Relaxed structures: ZrVSiGe

In ZrVSiGe at 10 GPa, every Zr atom was replaced by Nb or Hf. Each began in the structure of ZrVSiGe, and the atoms and the lattice relaxed at 10 GPa within its symmetry.

NbVSiGe (Pmm2), at 10 GPa, relaxed in PBEsol (VASP):
{"group": "Pmm2", "cell": {"a": 3.085, "b": 7.894, "c": 4.616}, "sites": [["Ge", "2h", 0.5, 0.2417, 0.991], ["Nb", "1b", 0, 0.5, 0.11], ["Nb", "1c", 0.5, 0, 0.6035], ["Si", "2g", 0, 0.2586, 0.4897], ["V", "1a", 0, 0, 0.1176], ["V", "1d", 0.5, 0.5, 0.6135]]}

HfVSiGe (Pmm2), at 10 GPa, relaxed in PBEsol (VASP) (doubtful):
{"group": "Pmm2", "cell": {"a": 3.523, "b": 7.227, "c": 4.634}, "sites": [["Ge", "2h", 0.5, 0.2383, 0.0021], ["Hf", "1b", 0, 0.5, 0.1303], ["Hf", "1c", 0.5, 0, 0.4724], ["Si", "2g", 0, 0.264, 0.6045], ["V", "1a", 0, 0, 0.9725], ["V", "1d", 0.5, 0.5, 0.6176]]}
